Relaxed structures: Al2O3

One point defect at a time was put into Al2O3: O vacancy (site 3 of 3); Al vacancy (6-fold site). The perfect cell has 30 atoms. Its lattice was held, and the atoms relaxed.

A neutral O vacancy (site 3 of 3) in Al2O3 (C2/m), 30-atom cell, relaxed in PBEsol (Quantum ESPRESSO):
29
Lattice="-1.369 -2.9228 5.4719 -4.5448 -1.4614 -5.4714 5.9138 -4.3843 -0.0006" pbc="T T T"
O 0.954 -4.372 -4.058
Al -3.12 -2.957 -3.738
O -1.303 -2.904 -3.085
O -3.273 -4.393 -2.371
Al -1.425 -4.399 -1.725
Al -1.454 -1.463 -1.716
O 0.423 -7.285 -1.399
O 0.42 -4.41 -1.411
Al 1.518 -5.845 -1.234
Al -4.57 -4.376 -1.103
Al 1.345 -2.937 -1.127
O -1.793 -5.845 -0.59
O 4.165 -4.374 -0.588
O -1.762 -2.937 -0.587
O 1.773 -5.832 0.568
O -4.19 -4.386 0.64
O 1.76 -2.926 0.593
Al -1.365 -5.838 1.117
Al 4.568 -4.382 1.131
Al -1.367 -2.932 1.132
O -0.416 -4.385 1.417
O -0.42 -1.471 1.417
Al 1.431 -7.254 1.695
Al 1.436 -4.392 1.718
O 3.269 -4.383 2.379
O -2.676 -2.945 2.387
O 1.277 -5.84 3.086
Al 3.121 -5.833 3.75
O -0.967 -4.385 4.077

A neutral Al vacancy (6-fold site) in Al2O3 (C2/m), 30-atom cell, spin-polarized, relaxed in PBEsol (Quantum ESPRESSO):
29
Lattice="-1.369 -2.9228 5.4719 -4.5448 -1.4614 -5.4714 5.9138 -4.3843 -0.0006" pbc="T T T"
O 0.907 -4.4 -4.134
Al -3.123 -2.91 -3.711
O -1.262 -2.953 -3.082
O -3.292 -4.375 -2.388
O -3.26 -1.668 -2.326
Al -1.448 -4.368 -1.769
Al -1.492 -1.453 -1.795
O 0.424 -4.383 -1.521
O 0.355 -7.305 -1.251
Al 1.37 -5.84 -1.158
Al -4.577 -4.401 -1.142
Al 1.333 -2.904 -1.109
O -1.739 -5.815 -0.599
O 4.054 -4.404 -0.591
O -1.714 -2.935 -0.6
O 1.957 -5.604 0.493
O -3.915 -4.627 0.48
O 1.73 -2.93 0.612
Al -1.375 -5.839 1.13
Al 4.507 -4.401 1.121
Al -1.392 -2.923 1.132
O -0.414 -4.389 1.388
O -0.427 -1.451 1.412
Al 1.413 -4.398 1.789
O 3.279 -4.369 2.414
O -2.514 -2.906 2.504
O 1.264 -5.639 3.192
Al 3.027 -5.867 3.688
O -1.025 -4.379 4.082
